Cu6AlSb (Pmm2)

This crystal was built from Ag6AlSb (Pmm2; itself made from Ag3Sn by substitution) by replacing Ag by Cu.

Structure relaxed by PBE in the program VASP. Relaxed separately: the machine-learned potential PET-OMat-S.

Computing times, on virtual CPUs of a shared server
Method | k-points | One run
PBE (VASP) | 8×7×8 | 2.8 min on 2 CPUs
PET-OMat-S | n/a | under 1 s on 1 CPU
One run is the wall time to compute the 8-atom cell from scratch, at fixed geometry with those k-points, plus any analysis of its bands, orbitals and charges, which differs between methods.

The density of states is a broadened average over interpolated bands, and can be 20% or more from the value at the Fermi level itself.

The crystal is orthorhombic (Pmm2). Its primitive cell in extended XYZ format, in Å:
8
Lattice="0 0 4.2556 5.5538 0 0 0 4.667 0" pbc="T T T"
Al 2.777 3.106 2.128
Cu 0 3.258 2.128
Cu 2.777 1.567 0
Cu 1.49 3.88 0
Cu 1.498 0.723 2.128
Cu 4.064 3.88 0
Cu 4.056 0.723 2.128
Sb 0 1.531 0

Formation energy (eV/atom): PBE gives −0.044, PET-OMat-S gives −0.045
Volume per atom (Å³): PBE gives 13.79, PET-OMat-S gives 13.58
Bulk modulus (GPa): PET-OMat-S gives 108
Density of states at E_F (states/eV per atom): PBE gives 0.28

It has no band gap in PBE, and the states at the Fermi level are mainly Cu d and Cu p.

At 0 K, PET-OMat-S finds no imaginary vibration in a supercell of 64 atoms.